Relaxed structures: WMoS2Se2

In WMoS2Se2, every W atom was replaced by Nb, Sn, Ta or Re. Each began in the structure of WMoS2Se2, and the atoms and the lattice relaxed within its symmetry.

NbMoS2Se2 (P-6m2), relaxed in PBE+D3(BJ) (VASP):
{"group": "P-6m2", "cell": {"a": 3.29, "c": 12.21}, "sites": [["Mo", "1a", 0, 0, 0], ["Nb", "1d", "1/3", "2/3", 0.5], ["S", "2g", 0, 0, 0.3717], ["Se", "2h", "1/3", "2/3", 0.1367]]}

SnMoS2Se2 (P-6m2), relaxed in PBE+D3(BJ) (VASP):
{"group": "P-6m2", "cell": {"a": 3.438, "c": 12.139}, "sites": [["Mo", "1a", 0, 0, 0], ["S", "2g", 0, 0, 0.3653], ["Se", "2h", "1/3", "2/3", 0.1336], ["Sn", "1d", "1/3", "2/3", 0.5]]}
